Relaxed structures: ScCoAl5

One point defect at a time was put into ScCoAl5: Al vacancy (12-fold site); Al-on-Sc antisite. The perfect cell has 28 atoms. Its lattice was held, and the atoms relaxed.

ScCoAl5 (P4/mmm), relaxed in r2SCAN+rVV10 (our DFT code):
{"group": "P4/mmm", "cell": {"a": 4.098, "c": 6.613}, "sites": [["Al", "1c", 0.5, 0.5, 0], ["Al", "4i", 0, 0.5, 0.3054], ["Co", "1b", 0, 0, 0.5], ["Sc", "1a", 0, 0, 0]]}

ScCoAl5 (P4/mmm), relaxed in rMS-RPBEl (VASP):
{"group": "P4/mmm", "cell": {"a": 4.126, "c": 6.689}, "sites": [["Al", "1c", 0.5, 0.5, 0], ["Al", "4i", 0, 0.5, 0.3059], ["Co", "1b", 0, 0, 0.5], ["Sc", "1a", 0, 0, 0]]}

A neutral Al vacancy (12-fold site) in ScCoAl5 (P4/mmm), 28-atom cell, relaxed in r2SCAN (our DFT code):
{"group": "I4/mmm", "cell": {"a": 8.208, "c": 13.244}, "sites": [["Al", "2b", 0, 0, 0.5], ["Al", "4c", 0, 0.5, 0], ["Al", "16n", 0, 0.2483, 0.1521], ["Al", "16n", 0, 0.2504, 0.3471], ["Co", "8f", 0.25, 0.25, 0.25], ["Sc", "8h", 0.2477, 0.2477, 0.5]]}

A neutral Al vacancy (12-fold site) in ScCoAl5 (P4/mmm), 28-atom cell, relaxed in PBEsol (our DFT code):
{"group": "I4/mmm", "cell": {"a": 8.177, "c": 13.241}, "sites": [["Al", "2a", 0, 0, 0], ["Al", "4c", 0, 0.5, 0], ["Al", "16n", 0, 0.2472, 0.3488], ["Al", "16n", 0, 0.2507, 0.1528], ["Co", "8f", 0.25, 0.25, 0.25], ["Sc", "8h", 0.2474, 0.2474, 0]]}

A neutral Al vacancy (12-fold site) in ScCoAl5 (P4/mmm), 28-atom cell, relaxed in r2SCAN+rVV10 (our DFT code):
{"group": "I4/mmm", "cell": {"a": 8.195, "c": 13.226}, "sites": [["Al", "2a", 0, 0, 0], ["Al", "4c", 0, 0.5, 0], ["Al", "16n", 0, 0.248, 0.3481], ["Al", "16n", 0, 0.2504, 0.1529], ["Co", "8f", 0.25, 0.25, 0.25], ["Sc", "8h", 0.2478, 0.2478, 0]]}

A neutral Al vacancy (12-fold site) in ScCoAl5 (P4/mmm), 28-atom cell, relaxed in rMS-RPBEl (VASP):
{"group": "I4/mmm", "cell": {"a": 8.252, "c": 13.378}, "sites": [["Al", "2a", 0, 0, 0], ["Al", "4c", 0, 0.5, 0], ["Al", "16n", 0, 0.2471, 0.3477], ["Al", "16n", 0, 0.2506, 0.153], ["Co", "8f", 0.25, 0.25, 0.25], ["Sc", "8h", 0.2484, 0.2484, 0]]}

A neutral Al-on-Sc antisite in ScCoAl5 (P4/mmm), 28-atom cell, relaxed in r2SCAN (our DFT code):
{"group": "I4/mmm", "cell": {"a": 8.208, "c": 13.244}, "sites": [["Al", "2a", 0, 0, 0], ["Al", "8h", 0.2461, 0.2461, 0], ["Al", "16n", 0, 0.2472, 0.1525], ["Al", "16n", 0, 0.2523, 0.3483], ["Co", "4d", 0, 0.5, 0.25], ["Co", "4e", 0, 0, 0.2549], ["Sc", "2b", 0, 0, 0.5], ["Sc", "4c", 0, 0.5, 0]]}

A neutral Al-on-Sc antisite in ScCoAl5 (P4/mmm), 28-atom cell, relaxed in PBEsol (our DFT code):
{"group": "I4/mmm", "cell": {"a": 8.177, "c": 13.241}, "sites": [["Al", "2a", 0, 0, 0], ["Al", "8h", 0.2467, 0.2467, 0], ["Al", "16n", 0, 0.2478, 0.1526], ["Al", "16n", 0, 0.2521, 0.3489], ["Co", "4d", 0, 0.5, 0.25], ["Co", "4e", 0, 0, 0.2549], ["Sc", "2b", 0, 0, 0.5], ["Sc", "4c", 0, 0.5, 0]]}

A neutral Al-on-Sc antisite in ScCoAl5 (P4/mmm), 28-atom cell, relaxed in r2SCAN+rVV10 (our DFT code):
{"group": "I4/mmm", "cell": {"a": 8.195, "c": 13.226}, "sites": [["Al", "2a", 0, 0, 0], ["Al", "8h", 0.2462, 0.2462, 0], ["Al", "16n", 0, 0.2473, 0.1525], ["Al", "16n", 0, 0.2523, 0.3484], ["Co", "4d", 0, 0.5, 0.25], ["Co", "4e", 0, 0, 0.2549], ["Sc", "2b", 0, 0, 0.5], ["Sc", "4c", 0, 0.5, 0]]}

A neutral Al-on-Sc antisite in ScCoAl5 (P4/mmm), 28-atom cell, relaxed in rMS-RPBEl (VASP):
{"group": "I4/mmm", "cell": {"a": 8.252, "c": 13.378}, "sites": [["Al", "2a", 0, 0, 0], ["Al", "8h", 0.2464, 0.2464, 0], ["Al", "16n", 0, 0.2477, 0.1529], ["Al", "16n", 0, 0.2523, 0.3482], ["Co", "4d", 0, 0.5, 0.25], ["Co", "4e", 0, 0, 0.2549], ["Sc", "2b", 0, 0, 0.5], ["Sc", "4c", 0, 0.5, 0]]}
